RuCo2PdNi4 (P-4m2)

This crystal was derived from FeCo2PdNi4 (P-4m2; itself made from Ni3Fe by substitution) by replacing Fe by Ru.

The geometry is from PBEsol (VASP, 500 eV cutoff) under symmetry constraints. Values from the machine-learned potential SevenNet-l3i5 and r2SCAN (VASP) follow a separate relaxation.

Computing times, on virtual CPUs of a shared Intel Xeon server
Method | k-points | One run
PBEsol (VASP) | 10×10×5 | 3.8 min on 2 CPUs
r2SCAN (VASP) | 10×10×5 | 2.7 min on 16 CPUs
SevenNet-l3i5 | n/a | under 1 s on 1 CPU
One run is the wall time to compute the 8-atom cell from scratch, at fixed geometry with those k-points, plus any analysis of its bands, orbitals and charges, which differs between methods.

The anisotropy is the energy with the spins across an axis, as a mean over such directions, less that with them along it. Here that axis is the crystal's main axis of symmetry. It is the spin-orbit part alone, with no dipolar or shape energy, for a perfectly ordered crystal at 0 K, from the magnetic force theorem on a finer k-mesh than the one listed (in the first method, 18×18×9). In tests on 17 metals, PBEsol gave the measured sign for 16, but came within a factor of two for only 10. Bulk RuCo2PdNi4 was computed with parallel spins. At its relaxed geometry under PBEsol, one antiparallel start ends about 20 meV per magnetic atom higher, and no other order was tried.

The crystal is tetragonal (P-4m2). Its primitive cell in POSCAR format:
RuCo2PdNi4
1.0
3.5701 0 0
0 3.5701 0
0 0 7.094
Ru Co Ni Pd
1 2 4 1
Direct
0 0 0
0.5 0 0.7568
0 0.5 0.2432
0.5 0 0.2441
0 0 0.5
0 0.5 0.7559
0.5 0.5 0
0.5 0.5 0.5

Method | Formation energy (eV/atom) | Spin moment per atom (μB) | Volume per atom (Å³) | Magnetocrystalline anisotropy (positive for an easy axis), in meV/atom
PBEsol | 0.091 | 0.62 | 11.30 | −0.058
SevenNet-l3i5 | 0.085 | n/a | 11.82 | n/a
r2SCAN | n/a | 1.13 | n/a | n/a

It has no band gap in PBEsol, and the states at the Fermi level are mainly Ni d and Co d.

At 0 K, SevenNet-l3i5 finds no imaginary vibration in a supercell of 32 atoms. In PBEsol it is unstable against its elements.